Computed properties of CuGaGe (F-43m)

This crystal was modelled from CoGaGe (F-43m) by replacing Co by Cu.

r2SCAN: meta-GGA DFT (our DFT code), gave the structure
HSE06: hybrid DFT (our DFT code), relaxed for itself

Computing times, on virtual CPUs of a shared AMD EPYC server
Method | k-points | One run
r2SCAN (our DFT code) | 12×12×12 | 26 s on 1 CPU
OFR2 (VASP) | 12×12×12 | not given
r2SCAN+rVV10 (our DFT code) | 12×12×12 | 13 s on 1 CPU
HSE06 (our DFT code) | 10×10×10 | 40 s on 4 CPUs
HISS (our DFT code) | 10×10×10 | 46 s on 4 CPUs
One run is the wall time to compute the 3-atom cell from scratch, at fixed geometry with those k-points, plus any analysis of its bands, orbitals and charges, which differs between methods.

The plasma energy is the unscreened one, from the bands' slopes on the Fermi surface, which was sampled on a fine grid of its own, and not on the k-mesh. It is not the plasmon's energy, which is shifted by transitions between bands. Among metals that have been measured, Drude fits to optical data mostly come within 10% of such values for simple and noble metals. They are up to about 40% lower for transition metals and their compounds, and lower still for strongly correlated ones. The resistivity is only the part that phonons cause in a perfect, ordered crystal, by the Boltzmann equation with harmonic phonons and no thermal expansion. In tests, half of 74 compounds measured 1.1 to 2 times r2SCAN's value, or 1.2 to 2.1 times PBEsol's, in part from their defects. A quarter measured more, carbides often several times as much, and a few about a third less than was computed. HSE06 tends to make a metal's bands too wide and its moments too large, so a GGA is often nearer to measurement.

The crystal is cubic (F-43m). Its primitive cell in JSON:
{"lattice_angstrom": [[0.0, 2.9018, 2.9018], [2.9018, 0.0, 2.9018], [2.9018, 2.9018, 0.0]], "species": ["Cu", "Ga", "Ge"], "fractional": [[0.0, 0.0, 0.0], [0.75, 0.75, 0.75], [0.25, 0.25, 0.25]]}

Property | Method and value
Formation energy (eV/atom) | r2SCAN gives 0.026, HSE06 gives 0.034
Volume per atom (Å³) | r2SCAN gives 16.29, HSE06 gives 16.59
Resistivity from phonons at 300 K (mean over directions), in μΩ cm | r2SCAN gives 10.4
Drude plasma energy (mean over directions), in eV | r2SCAN gives 8.02

It has no band gap in r2SCAN, and the states at the Fermi level are mainly Ge p and Ga p. It has none in HSE06 or HISS either.

At 0 K, r2SCAN finds no imaginary vibration in a supercell of 192 atoms. In r2SCAN it is unstable against its elements.